Crystal record: EuRe6Fe6 (Immm)

The starting structure is that of ErRe2Fe10 (Immm), with Er replaced by Eu, and the Fe on one of its sites replaced by Re.

Method
VASP relaxed the atoms and the lattice in PBE+U, with PBE PAW potentials (Fe_pv, Eu, Re), a 520 eV cutoff, Gaussian smearing of 0.1 eV, U = 6 eV on Eu f and 6×6×6 k-points along the computed cell's own vectors. The spins are collinear and spin–orbit coupling is left out, so no moment has an orbital part. An atom's moment is the part within a sphere round it, so the atoms' moments needn't add up to the cell's. In a test, such moments on V to Ni lay typically 0.2 to 0.4 μB from measured ordered moments.

Computing times, on virtual CPUs of a shared Intel Xeon server
Method | k-points | Work | Runs | Total CPU time
PBE+U (VASP) | 6×6×6 | 1 cell of 13 atoms, relaxed | 6 | 41 h
A total includes any relaxation, mostly from another method's geometry, and further runs for band edges, spin states, other properties or references, whose cells and meshes can differ.

The PBE+U formation energy is against the pure elements, each relaxed by the same method, and has no fitted corrections. In a test on known compounds, such values lay typically 0.05 eV per atom from measured enthalpies, and over 0.18 in one case of ten.

Results
Net spin moment of the 13-atom cell: PBE+U gives 5.09 μB
Formation energy: PBE+U gives 0.159 eV/atom
Volume: PBE+U gives 15.02 Å³ per atom

In PBE+U the state given has antiparallel spins that don't cancel, and no gap or one of under 0.1 eV. Its spins started with sizes of 3 μB on Fe and 7 μB on Eu. The crystal was relaxed from a start with the spin of Eu opposed to those of the 3d metals. No other order was tried, so the true one is left open. The relaxation kept the symmetry of the atoms and their starting spins. Any distortions of under 0.02 Å were then averaged out.

As the formation energy is positive, the crystal is unstable against its elements in this method.

Structure
The crystal is orthorhombic (Immm). Its 13-atom cell in extended XYZ format, in Å:
13
Lattice="-2.5012 4.3982 4.437 2.5012 -4.3982 4.437 2.5012 4.3982 -4.437" pbc="T T T"
Fe 2.501 1.932 0
Fe 0 2.466 4.437
Fe 2.501 0 2.112
Fe 0 4.398 2.325
Fe 0 5.603 0
Fe 0 3.194 0
Eu 0 0 0
Re 1.251 2.199 -2.218
Re 1.251 -2.199 2.218
Re 1.251 2.199 2.218
Re -1.251 2.199 2.218
Re 0 0 5.666
Re 0 0 3.208

Spin moments in μB, in the same order of atoms:
PBE+U: 2.21 2.21 1.76 1.76 2.37 2.37 −6.63 −0.12 −0.12 −0.12 −0.12 0.02 0.02